Relaxed structures: Ni2Cu4Al

Films of Ni2Cu4Al with (11-20) faces were cut to different thicknesses. Each has the bulk's composition, and bare surfaces. The in-plane lattice was held at the bulk's, and all atoms relaxed.

The (11-20) surface of Ni2Cu4Al (R3m), 3.8 Å film, spin-polarized, relaxed in r2SCAN:
21
Lattice="14.2255 0.0009 0 -0.4644 4.4264 0 0 0 15.5623" pbc="T T F"
Al 2.037 0.957 6.297
Cu -0.188 2.167 6.548
Cu 10.108 0.336 6.587
Cu 7.905 1.603 6.586
Cu 11.839 3.502 6.595
Ni 3.635 4.104 6.625
Ni 5.73 2.834 6.667
Cu 0.069 0.003 7.781
Ni 5.991 0.632 7.781
Cu 12.055 1.296 7.781
Ni 3.826 1.811 7.781
Cu 9.864 2.549 7.781
Al 1.76 3.15 7.781
Cu 7.685 3.826 7.781
Ni 5.73 2.834 8.895
Ni 3.635 4.104 8.937
Cu 10.108 0.336 8.975
Cu 7.905 1.603 8.976
Cu -0.188 2.167 9.014
Cu 11.839 3.502 8.967
Al 2.037 0.957 9.266

The (11-20) surface of Ni2Cu4Al (R3m), 3.8 Å film, spin-polarized, relaxed in PBEsol:
21
Lattice="14.176 0 0 -0.4631 4.4137 0 0 0 15.5623" pbc="T T F"
Al 2.068 0.97 6.246
Cu 10.068 0.337 6.593
Cu 7.862 1.597 6.592
Cu -0.171 2.168 6.555
Cu 11.803 3.493 6.597
Ni 3.603 4.071 6.606
Ni 5.696 2.821 6.667
Cu 0.079 0.008 7.781
Ni 5.947 0.622 7.781
Cu 12.02 1.292 7.781
Ni 3.811 1.79 7.781
Cu 9.828 2.544 7.781
Al 1.768 3.153 7.781
Cu 7.642 3.813 7.781
Ni 5.696 2.821 8.895
Cu 10.068 0.337 8.969
Cu 7.862 1.597 8.97
Cu -0.171 2.168 9.007
Cu 11.803 3.493 8.965
Ni 3.603 4.071 8.956
Al 2.068 0.97 9.316

The (11-20) surface of Ni2Cu4Al (R3m), 5.1 Å film, spin-polarized, relaxed in r2SCAN:
28
Lattice="14.2255 0.0009 0 -0.4644 4.4264 0 0 0 16.8434" pbc="T T F"
Al 2.075 0.954 6.271
Cu 10.112 0.349 6.64
Cu 7.894 1.598 6.648
Cu -0.195 2.16 6.595
Cu 11.835 3.492 6.642
Ni 5.724 2.842 6.725
Ni 3.624 4.119 6.657
Cu 12.064 1.285 7.744
Ni 3.827 1.821 7.736
Cu 9.863 2.558 7.723
Al 1.776 3.144 7.67
Cu 7.686 3.829 7.723
Cu -0.392 4.416 7.686
Ni 5.976 0.636 7.795
Ni 5.744 2.85 9.049
Cu 10.095 0.345 9.121
Cu 7.918 1.616 9.12
Cu 11.832 3.498 9.099
Ni 3.594 4.034 9.107
Al 2.008 0.931 9.173
Cu -0.16 2.203 9.157
Ni 5.957 0.629 10.118
Cu 12.067 1.279 10.202
Ni 3.856 1.906 10.186
Cu 9.88 2.562 10.204
Cu 7.662 3.811 10.195
Cu -0.427 4.373 10.249
Al 1.843 3.167 10.572

The (11-20) surface of Ni2Cu4Al (R3m), 5.1 Å film, spin-polarized, relaxed in PBEsol:
28
Lattice="14.176 0 0 -0.4631 4.4137 0 0 0 16.8434" pbc="T T F"
Al 2.085 0.96 6.243
Cu 10.071 0.345 6.648
Cu 7.863 1.594 6.649
Cu -0.192 2.164 6.595
Cu 11.795 3.484 6.647
Ni 3.617 4.095 6.647
Ni 5.7 2.825 6.739
Cu 0.076 0 7.688
Cu 12.023 1.284 7.746
Ni 3.809 1.81 7.747
Cu 9.826 2.549 7.728
Al 1.77 3.138 7.666
Cu 7.649 3.813 7.732
Ni 5.955 0.627 7.766
Cu 10.058 0.342 9.115
Cu 7.88 1.606 9.112
Ni 5.724 2.834 9.077
Cu 11.791 3.49 9.097
Ni 3.578 4.017 9.096
Al 2.002 0.932 9.177
Cu -0.156 2.207 9.155
Ni 5.932 0.618 10.104
Cu 12.026 1.277 10.196
Ni 3.849 1.888 10.196
Cu 9.84 2.552 10.195
Cu 7.631 3.801 10.195
Cu -0.424 4.371 10.248
Al 1.853 3.167 10.601

The (11-20) surface of Ni2Cu4Al (R3m), 6.4 Å film, spin-polarized, relaxed in r2SCAN:
35
Lattice="14.2255 0.0009 0 -0.4644 4.4264 0 0 0 18.1245" pbc="T T F"
Al 2.067 0.966 6.197
Cu -0.195 2.14 6.543
Cu 10.103 0.34 6.634
Cu 7.893 1.587 6.642
Cu 11.826 3.481 6.633
Ni 3.672 4.151 6.65
Ni 5.732 2.851 6.738
Al 1.777 3.157 7.598
Cu -0.404 4.405 7.69
Ni 5.985 0.631 7.819
Cu 12.065 1.282 7.773
Ni 3.824 1.846 7.75
Cu 9.868 2.549 7.768
Cu 7.688 3.815 7.775
Cu 10.105 0.339 9.062
Al 1.98 0.932 9.062
Cu 7.918 1.609 9.062
Cu -0.184 2.201 9.062
Ni 5.732 2.831 9.062
Cu 11.852 3.504 9.062
Ni 3.585 4.082 9.062
Ni 5.985 0.631 10.306
Cu 7.688 3.815 10.349
Cu 12.065 1.282 10.352
Ni 3.824 1.846 10.374
Cu 9.868 2.549 10.356
Cu -0.404 4.405 10.434
Al 1.777 3.157 10.527
Ni 5.732 2.851 11.386
Cu 10.103 0.34 11.49
Cu 7.893 1.587 11.483
Cu 11.826 3.481 11.492
Ni 3.672 4.151 11.475
Cu -0.195 2.14 11.581
Al 2.067 0.966 11.928

The (11-20) surface of Ni2Cu4Al (R3m), 6.4 Å film, spin-polarized, relaxed in PBEsol:
35
Lattice="14.176 0 0 -0.4631 4.4137 0 0 0 18.1245" pbc="T T F"
Al 2.106 0.982 6.142
Cu 10.063 0.338 6.644
Cu -0.186 2.12 6.554
Cu 11.787 3.465 6.639
Ni 3.65 4.141 6.646
Cu 7.851 1.588 6.65
Ni 5.706 2.843 6.75
Al 1.776 3.153 7.585
Cu -0.399 4.382 7.704
Ni 5.953 0.636 7.827
Cu 12.024 1.274 7.778
Ni 3.81 1.84 7.752
Cu 9.827 2.541 7.773
Cu 7.646 3.81 7.778
Cu 10.065 0.338 9.062
Al 1.989 0.931 9.062
Cu 7.882 1.606 9.062
Cu -0.175 2.186 9.062
Ni 5.715 2.831 9.062
Cu 11.804 3.485 9.062
Ni 3.564 4.048 9.062
Ni 5.953 0.636 10.298
Cu 12.024 1.274 10.347
Cu 7.646 3.81 10.346
Ni 3.81 1.84 10.372
Cu 9.827 2.541 10.352
Cu -0.399 4.382 10.421
Al 1.776 3.153 10.54
Ni 5.706 2.843 11.374
Cu 10.063 0.338 11.48
Cu 7.851 1.588 11.474
Cu 11.787 3.465 11.485
Ni 3.65 4.141 11.479
Cu -0.186 2.12 11.57
Al 2.106 0.982 11.983
